Relaxed structures: GeSb2S4

Biaxial strain was applied to a sheet of GeSb2S4 in its plane. Positive strain is tensile. Only the atoms relaxed in the strained cells.

A sheet of GeSb2S4, -1% biaxial strain in its plane, relaxed in rev-vdW-DF2 (VASP):
7
Lattice="3.8021 0 0 -1.901 3.2927 0 0 0 22.7604" pbc="T T F"
S 0 0 6.341
Sb 1.901 1.098 7.832
S 0 2.195 9.696
Sb 0 0 11.55
S 1.901 1.098 13.082
Ge 0 2.195 15.311
S 0 0 16.506

A sheet of GeSb2S4, -0.5% biaxial strain in its plane, relaxed in rev-vdW-DF2 (VASP):
7
Lattice="3.8213 0 0 -1.9106 3.3093 0 0 0 22.7604" pbc="T T F"
S 0 0 6.366
Sb 1.911 1.103 7.848
S 0 2.206 9.705
Sb 0 0 11.551
S 1.911 1.103 13.074
Ge 0 2.206 15.294
S 0 0 16.48

A sheet of GeSb2S4, +0.5% biaxial strain in its plane, relaxed in rev-vdW-DF2 (VASP):
7
Lattice="3.8597 0 0 -1.9299 3.3426 0 0 0 22.7604" pbc="T T F"
S 0 0 6.42
Sb 1.93 1.114 7.882
S 0 2.228 9.725
Sb 0 0 11.554
S 1.93 1.114 13.057
Ge 0 2.228 15.257
S 0 0 16.424

A sheet of GeSb2S4, +1% biaxial strain in its plane, relaxed in rev-vdW-DF2 (VASP):
7
Lattice="3.8789 0 0 -1.9395 3.3592 0 0 0 22.7604" pbc="T T F"
S 0 0 6.452
Sb 1.939 1.12 7.903
S 0 2.239 9.739
Sb 0 0 11.554
S 1.939 1.12 13.047
Ge 0 2.239 15.233
S 0 0 16.39
